GeSn5C2 (Pm)

GeSn5C2 was built from GeSi5C2 (Pm; itself made from Si by substitution) by replacing Si by Sn.

The geometry is from PBEsol (VASP, 520 eV cutoff) under symmetry constraints. Single-point runs followed with the hybrid HSE06 (VASP).

Computing times, on virtual CPUs of a shared AMD EPYC server
Method | k-points | One run
PBEsol (VASP) | 6×9×4 | not given
r2SCAN (GPAW) | 6×9×4 | 5.7 min on 8 CPUs
HSE06 (VASP) | 6×10×4 | not given
One run is the wall time to compute the 8-atom cell from scratch, at fixed geometry with those k-points, plus any analysis of its bands, orbitals and charges, which differs between methods. HSE06 (VASP) takes its exact exchange from every second k-point along each axis.

An atom moved by 1.4 Å as the cell relaxed, so its bonds may not be those that it was built with. The cell's proportions changed by 70% as it relaxed. The formation energy's elemental references include diamond-cubic C. HSE06 tends to make a metal's bands too wide and its moments too large, so a GGA is often nearer to measurement. The density of states is a broadened average over interpolated bands, and can be 20% or more from the value at the Fermi level itself. A review of the runs doubts the density of states from PBEsol (VASP), r2SCAN (GPAW) and HSE06 (VASP), as the k-mesh, or the interpolation on it, may be too coarse.

The crystal is monoclinic (Pm). Its primitive cell in JSON:
{"lattice_angstrom": [[5.0853, 0.0, 1.1977], [0.0, 3.3246, 0.0], [1.6973, 0.0, 10.4696]], "species": ["C", "C", "Sn", "Sn", "Sn", "Sn", "Sn", "Ge"], "fractional": [[0.8296, 0.5, 0.9461], [0.0248, 0.5, 0.8134], [0.1115, 0.0, 0.2802], [0.4739, 0.0, 0.4483], [0.3472, 0.0, 0.7543], [0.4977, 0.0, 0.9927], [0.9188, 0.5, 0.6199], [0.7966, 0.5, 0.1452]]}

Property | Method and value
Formation energy (eV/atom) | PBEsol gives 0.490
Volume per atom (Å³) | PBEsol gives 21.28
Density of states at E_F (states/eV per atom) | PBEsol gives 0.44, HSE06 gives 0.35

It has no band gap in PBEsol. It has none in HSE06 either. The machine-learned potential MACE-MPA-0 has no result, as it relaxes the crystal to another structure.

In PBEsol it is unstable against its elements.